Relaxed structures: CsGaS2

A uniaxial stress strained CsGaS2 along [010]. Positive strain is tensile. The atoms and the rest of the lattice relaxed, so that the only stress is the imposed one.

CsGaS2 (C2/c), -1% uniaxial strain along [010], relaxed in PBE (GPAW):
{"group": "C2/c", "cell": {"a": 7.774, "b": 12.267, "c": 6.012, "beta": 112.97}, "sites": [["Cs", "4e", 0, 0.3568, 0.25], ["Ga", "4e", 0, 0.004, 0.75], ["S", "8f", 0.1784, 0.1003, 0.0966]]}

CsGaS2 (C2/c), -0.5% uniaxial strain along [010], relaxed in PBE (GPAW):
{"group": "C2/c", "cell": {"a": 7.752, "b": 12.329, "c": 6.009, "beta": 112.92}, "sites": [["Cs", "4e", 0, 0.3566, 0.25], ["Ga", "4e", 0, 0.004, 0.75], ["S", "8f", 0.1786, 0.1, 0.0962]]}

CsGaS2 (C2/c), +0.5% uniaxial strain along [010], relaxed in PBE (GPAW):
{"group": "C2/c", "cell": {"a": 7.712, "b": 12.453, "c": 6.004, "beta": 112.83}, "sites": [["Cs", "4e", 0, 0.3562, 0.75], ["Ga", "4e", 0, 0.0038, 0.25], ["S", "8f", 0.179, 0.0994, 0.5955]]}

CsGaS2 (C2/c), +1% uniaxial strain along [010], relaxed in PBE (GPAW):
{"group": "C2/c", "cell": {"a": 7.693, "b": 12.515, "c": 6.002, "beta": 112.79}, "sites": [["Cs", "4e", 0, 0.356, 0.75], ["Ga", "4e", 0, 0.0037, 0.25], ["S", "8f", 0.1792, 0.0991, 0.5952]]}

CsGaS2 (C2/c), +1% uniaxial strain along [010], other dimensions held, relaxed in PBE (GPAW):
{"group": "C2/c", "cell": {"a": 7.732, "b": 12.515, "c": 6.007, "beta": 112.87}, "sites": [["Cs", "4e", 0, 0.3561, 0.25], ["Ga", "4e", 0, 0.0037, 0.75], ["S", "8f", 0.1786, 0.0989, 0.0956]]}
